Relaxed structures: CuCo2S4

In CuCo2S4, every Co atom was replaced by Cr, Ni or Ir. Each began in the structure of CuCo2S4, and the atoms and the lattice relaxed within its symmetry.

CuCr2S4 (Fd-3m), spin-polarized, relaxed in r2SCAN (VASP):
{"group": "Fd-3m", "origin": 2, "cell": {"a": 9.834}, "sites": [["Cr", "16d", 0, 0, 0.5], ["Cu", "8a", 0.125, 0.125, 0.125], ["S", "32e", 0.0073, 0.0073, 0.7427]]}

CuNi2S4 (Fd-3m), relaxed in r2SCAN (VASP):
{"group": "Fd-3m", "origin": 2, "cell": {"a": 9.523}, "sites": [["Cu", "8a", 0.125, 0.125, 0.125], ["Ni", "16d", 0, 0, 0.5], ["S", "32e", 0.0112, 0.0112, 0.7388]]}

CuIr2S4 (Fd-3m), relaxed in PBE (VASP):
{"group": "Fd-3m", "origin": 2, "cell": {"a": 9.931}, "sites": [["Cu", "8a", 0.125, 0.125, 0.125], ["Ir", "16d", 0, 0, 0.5], ["S", "32e", 0.0106, 0.0106, 0.7394]]}

CuIr2S4 (Fd-3m), relaxed in r2SCAN (VASP):
{"group": "Fd-3m", "origin": 2, "cell": {"a": 9.869}, "sites": [["Cu", "8a", 0.125, 0.125, 0.125], ["Ir", "16d", 0, 0, 0.5], ["S", "32e", 0.0098, 0.0098, 0.7402]]}

CuIr2S4 (Fd-3m), held on the lattice of CuCo2S4, relaxed in PBE (VASP):
{"group": "Fd-3m", "origin": 2, "cell": {"a": 9.478}, "sites": [["Cu", "8a", 0.125, 0.125, 0.125], ["Ir", "16d", 0, 0, 0.5], ["S", "32e", 0.0066, 0.0066, 0.7434]]}

CuIr2S4 (Fd-3m), held on the lattice of CuCo2S4, relaxed in r2SCAN (VASP):
{"group": "Fd-3m", "origin": 2, "cell": {"a": 9.426}, "sites": [["Cu", "8a", 0.125, 0.125, 0.125], ["Ir", "16d", 0, 0, 0.5], ["S", "32e", 0.006, 0.006, 0.744]]}
